Computed properties of Ga2Al3PSb4 (R3m)

The starting structure is that of AlSb (F-43m), with 2/5 of the Al replaced by Ga and 1/5 of the Sb replaced by P in one ordered arrangement.

How was it computed?
We optimised the atoms and lattice with plane-wave r2SCAN in VASP, keeping the symmetry. We then ran the hybrid HSE06 (VASP) on the result. For comparison we relaxed it with PBEsol (VASP).

Computing times, on virtual CPUs of a shared Intel Xeon server
Method | k-points | One run
r2SCAN (VASP) | 7×7×7 | 5.1 min on 2 CPUs
PBEsol (VASP) | 7×7×7 | 4.4 min on 1 CPU
HSE06 (VASP) | 4×4×4 | 5.1 min on 16 CPUs
One run is the wall time to compute the 10-atom cell from scratch, at fixed geometry with those k-points, plus any analysis of its bands, orbitals and charges, which differs between methods.

Spin-orbit coupling is left out of the properties listed below, though the crystal holds Sb. The formation energy's elemental references include orthorhombic P.

What does the calculation predict?
Property | r2SCAN | HSE06 | PBEsol
Band gap (eV) | 0.37 | 0.69 | 0.00
Formation energy (eV/atom) | −0.287 | n/a | −0.155
Volume per atom (Å³) | 27.33 | n/a | 27.12
Harmonic-mean electron mass (m_e) | 0.104 | n/a | n/a
Harmonic-mean hole mass (m_e) | 0.15 | n/a | n/a

In r2SCAN the valence edge is mainly Sb p; the conduction edge is mainly Al s and P s.

What is known of its stability?
At 0 K, PBEsol finds no imaginary vibration at the zone centre.

Where are the atoms?
The crystal is trigonal (R3m). Its primitive cell in fractional coordinates:
a, b, c = 4.259, 4.259, 17.572 Å; α, β, γ = 96.96°, 96.96°, 60°
Al 0.1982 0.1982 0.5945
Al 0.7955 0.7955 0.3865
Al 0.4043 0.4043 0.2129
P 0.4498 0.4498 0.3495
Ga 0.002 0.002 0.006
Ga 0.6004 0.6004 0.8012
Sb 0.6511 0.6511 0.9533
Sb 0.2493 0.2493 0.7479
Sb 0.8467 0.8467 0.5401
Sb 0.0527 0.0527 0.1582

Ga has 4 Sb at 2.62 to 2.65 Å.